Relaxed structures: VSiC2

In VSiC2, one Si atom in 8 (site 2 of 2) was replaced by B, Ga or In. All runs used one cell of 32 atoms, in which the atoms and the lattice relaxed.

B substituting for Si (site 2 of 2) in VSiC2 (P3m1), 1 in 8, relaxed in r2SCAN:
{"group": "P3m1", "cell": {"a": 6.192, "c": 10.272}, "sites": [["B", "1a", 0, 0, 0.3171], ["C", "1a", 0, 0, 0.487], ["C", "1a", 0, 0, 0.9966], ["C", "1b", "1/3", "2/3", 0.2585], ["C", "1c", "2/3", "1/3", 0.7423], ["C", "3d", 0.1661, 0.3321, 0.737], ["C", "3d", 0.3148, 0.1574, 0.2626], ["C", "3d", 0.5004, 0.0007, 0.4987], ["C", "3d", 0.5019, 0.0038, 0.0029], ["Si", "1c", "2/3", "1/3", 0.5581], ["Si", "3d", 0.1646, 0.3291, 0.5528], ["Si", "3d", 0.5002, 0.0005, 0.3125], ["V", "1a", 0, 0, 0.8102], ["V", "1b", "1/3", "2/3", 0.064], ["V", "3d", 0.0034, 0.5017, 0.8141], ["V", "3d", 0.3277, 0.1639, 0.0722]]}

B substituting for Si (site 2 of 2) in VSiC2 (P3m1), 1 in 8, relaxed in PBE:
{"group": "P3m1", "cell": {"a": 6.214, "c": 10.323}, "sites": [["B", "1a", 0, 0, 0.3173], ["C", "1a", 0, 0, 0.486], ["C", "1a", 0, 0, 0.9965], ["C", "1b", "1/3", "2/3", 0.258], ["C", "1c", "2/3", "1/3", 0.7426], ["C", "3d", 0.166, 0.332, 0.7368], ["C", "3d", 0.3126, 0.1563, 0.2628], ["C", "3d", 0.5004, 0.0008, 0.4986], ["C", "3d", 0.5021, 0.0043, 0.003], ["Si", "1c", "2/3", "1/3", 0.5582], ["Si", "3d", 0.1644, 0.3288, 0.5527], ["Si", "3d", 0.5004, 0.0007, 0.3121], ["V", "1a", 0, 0, 0.8103], ["V", "1b", "1/3", "2/3", 0.0639], ["V", "3d", 0.0037, 0.5018, 0.8144], ["V", "3d", 0.3276, 0.1638, 0.0727]]}

Ga substituting for Si (site 2 of 2) in VSiC2 (P3m1), 1 in 8, relaxed in r2SCAN:
{"group": "P3m1", "cell": {"a": 6.277, "c": 10.319}, "sites": [["C", "1a", 0, 0, 0.5109], ["C", "1a", 0, 0, 0.9968], ["C", "1b", "1/3", "2/3", 0.2582], ["C", "1c", "2/3", "1/3", 0.7402], ["C", "3d", 0.0002, 0.5001, 0.4994], ["C", "3d", 0.1689, 0.3378, 0.7424], ["C", "3d", 0.3507, 0.1754, 0.2536], ["C", "3d", 0.5001, 0.0002, 0.0015], ["Ga", "1a", 0, 0, 0.3101], ["Si", "1c", "2/3", "1/3", 0.5576], ["Si", "3d", 0.167, 0.3341, 0.5592], ["Si", "3d", 0.5007, 0.0015, 0.3123], ["V", "1a", 0, 0, 0.8111], ["V", "1b", "1/3", "2/3", 0.0634], ["V", "3d", 0.3337, 0.1668, 0.0658], ["V", "3d", 0.5003, 0.0007, 0.8137]]}

Ga substituting for Si (site 2 of 2) in VSiC2 (P3m1), 1 in 8, relaxed in PBE:
{"group": "P3m1", "cell": {"a": 6.305, "c": 10.371}, "sites": [["C", "1a", 0, 0, 0.5116], ["C", "1a", 0, 0, 0.9965], ["C", "1b", "1/3", "2/3", 0.2579], ["C", "1c", "2/3", "1/3", 0.7402], ["C", "3d", 0, 0.5, 0.0014], ["C", "3d", 0.0002, 0.5001, 0.4995], ["C", "3d", 0.1691, 0.3383, 0.7428], ["C", "3d", 0.3516, 0.1758, 0.2531], ["Ga", "1a", 0, 0, 0.3096], ["Si", "1c", "2/3", "1/3", 0.5577], ["Si", "3d", 0.1673, 0.3345, 0.5595], ["Si", "3d", 0.5006, 0.0012, 0.3123], ["V", "1a", 0, 0, 0.8111], ["V", "1b", "1/3", "2/3", 0.0634], ["V", "3d", 0.3337, 0.1668, 0.0656], ["V", "3d", 0.5005, 0.001, 0.8139]]}

In substituting for Si (site 2 of 2) in VSiC2 (P3m1), 1 in 8, relaxed in r2SCAN:
{"group": "P3m1", "cell": {"a": 6.327, "c": 10.349}, "sites": [["C", "1a", 0, 0, 0.5253], ["C", "1a", 0, 0, 0.9955], ["C", "1b", "1/3", "2/3", 0.2576], ["C", "1c", "2/3", "1/3", 0.7392], ["C", "3d", 0.0004, 0.5002, 0.4994], ["C", "3d", 0.0016, 0.5008, 0.001], ["C", "3d", 0.171, 0.3419, 0.7453], ["C", "3d", 0.3686, 0.1843, 0.2481], ["In", "1a", 0, 0, 0.3112], ["Si", "1c", "2/3", "1/3", 0.5576], ["Si", "3d", 0.1686, 0.3371, 0.563], ["Si", "3d", 0.5008, 0.0015, 0.3118], ["V", "1a", 0, 0, 0.8099], ["V", "1b", "1/3", "2/3", 0.0621], ["V", "3d", 0.3359, 0.1679, 0.0621], ["V", "3d", 0.5013, 0.0027, 0.8138]]}

In substituting for Si (site 2 of 2) in VSiC2 (P3m1), 1 in 8, relaxed in PBE:
{"group": "P3m1", "cell": {"a": 6.353, "c": 10.401}, "sites": [["C", "1a", 0, 0, 0.5259], ["C", "1a", 0, 0, 0.995], ["C", "1b", "1/3", "2/3", 0.2573], ["C", "1c", "2/3", "1/3", 0.7391], ["C", "3d", 0.0005, 0.5002, 0.4995], ["C", "3d", 0.0019, 0.5009, 0.0009], ["C", "3d", 0.1712, 0.3425, 0.7456], ["C", "3d", 0.3694, 0.1847, 0.2476], ["In", "1a", 0, 0, 0.3108], ["Si", "1c", "2/3", "1/3", 0.5576], ["Si", "3d", 0.1688, 0.3377, 0.5633], ["Si", "3d", 0.5005, 0.001, 0.312], ["V", "1a", 0, 0, 0.8099], ["V", "1b", "1/3", "2/3", 0.0622], ["V", "3d", 0.3357, 0.1678, 0.0619], ["V", "3d", 0.5016, 0.0031, 0.8139]]}
